Crystal record: Be4SeS3 (I4mm)

This crystal was modelled from BeSe (P4/nmm) by replacing 75% of the Se by S in an ordered pattern.

VASP relaxed the cell in HSE06+D3, with PBE PAW potentials (Be, S, Se), a 370 eV cutoff, Gaussian smearing of 0.02 eV, 25% exact exchange screened at 0.2 1/Å, and energies, forces and stresses corrected to twice the k-points along each axis by r2SCAN's change. That geometry also served for RPA@r2SCAN (VASP). A copy was also relaxed with r2SCAN+D3(BJ) (our DFT code).

Computing times, on virtual CPUs of a shared AMD EPYC server
Method | k-points | One run
HSE06+D3 (VASP) | 3×3×3 | not given
r2SCAN+D3(BJ) (our DFT code) | 5×5×5 | 27 s on 1 CPU
r2SCAN (GPAW) | 5×5×5 | not given
RPA@r2SCAN (VASP) | n/a | not given
HSE06+BSE (VASP) | 5×5×5 | not given
One run is the wall time to compute the 8-atom cell from scratch, at fixed geometry with those k-points, plus any analysis of its bands, orbitals and charges, which differs between methods. Semilocal runs correct the energies, forces and stresses of HSE06+D3 (VASP) for a coarse k-mesh, and a single run's time leaves them out. The time of a method with +BSE in its name includes its semilocal bands and screening, but not the run whose gap it borrows. The RPA's time for a cell covers about twenty starts of its program, on the primitive cell and several k-meshes, which count as one run.

The formation energy's elemental references include the S8 molecule. The RPA's numerical error is about 5 meV per atom in a crystal with a clear gap and 15 in one without, or at times three times that, so it doesn't resolve smaller differences. HSE06+D3 (VASP): In tests on layered crystals, this functional mostly had a layer's own lattice within 1%, but put the layers 2 to 3% too far apart. The HSE06+D3 k-mesh is coarse, which can put its gap about 0.05 eV off.

Property | Method and value
Band gap (eV) | HSE06+D3 gives 4.13, r2SCAN+D3(BJ) gives 3.64
Formation energy (eV/atom) | r2SCAN+D3(BJ) gives −1.000, RPA@r2SCAN gives −1.094
Volume per atom (Å³) | HSE06+D3 gives 16.74, r2SCAN+D3(BJ) gives 16.49
Harmonic-mean electron mass (m_e) | r2SCAN+D3(BJ) gives 0.512

In HSE06+D3 the valence edge is mainly S p and Se p; the conduction edge is mainly Be p and S s. Excitons were added by the Bethe-Salpeter equation (HSE06+BSE, in VASP), on PBEsol bands moved rigidly to the gap of HSE06+D3. The equation's k-mesh and limited bands can put its refractive index 5% off, or 10% near the absorption edge. HSE06's gap is often 1 to 3 eV too narrow in a wide-gap crystal, and about 1 eV in a thin film, which puts the excitons too low by as much, and an index up to 15% too high. In HSE06+BSE, the mean refractive index at 589 nm is 2.39. The cohesive energies that follow leave out zero-point motion and spin-orbit coupling. Auxiliary-field quantum Monte Carlo (AFQMC, in our DFT code with VASP) gives a cohesive energy of 4.24 ± 0.05 eV/atom at the HSE06+D3 geometry, while PBEsol gives 4.51, r2SCAN gives 4.31, Hartree-Fock gives 2.98 and the RPA on Hartree-Fock's orbitals gives 4.06.

At 0 K, HSE06+D3 finds no imaginary vibration at the zone centre. Its HSE06+D3 energy of mixing from BeSe and BeS in the P4/nmm structure is +3 meV/atom. In RPA@r2SCAN (VASP), at the HSE06+D3 geometry, this crystal's energy of mixing from BeSe and BeS in the P4/nmm structure is −0.3 meV/atom.

data_Be4SeS3
_symmetry_space_group_name_H-M 'I4mm'
_symmetry_Int_Tables_number 107
_cell_length_a 4.932
_cell_length_b 4.932
_cell_length_c 11.011
_cell_angle_alpha 90
_cell_angle_beta 90
_cell_angle_gamma 90
loop_
_atom_site_label
_atom_site_fract_x
_atom_site_fract_y
_atom_site_fract_z
Be1 0.2526 0.2526 0.2519
S1 0 0.5 0.3608
S2 0 0 0.6434
Se1 0 0 0.1274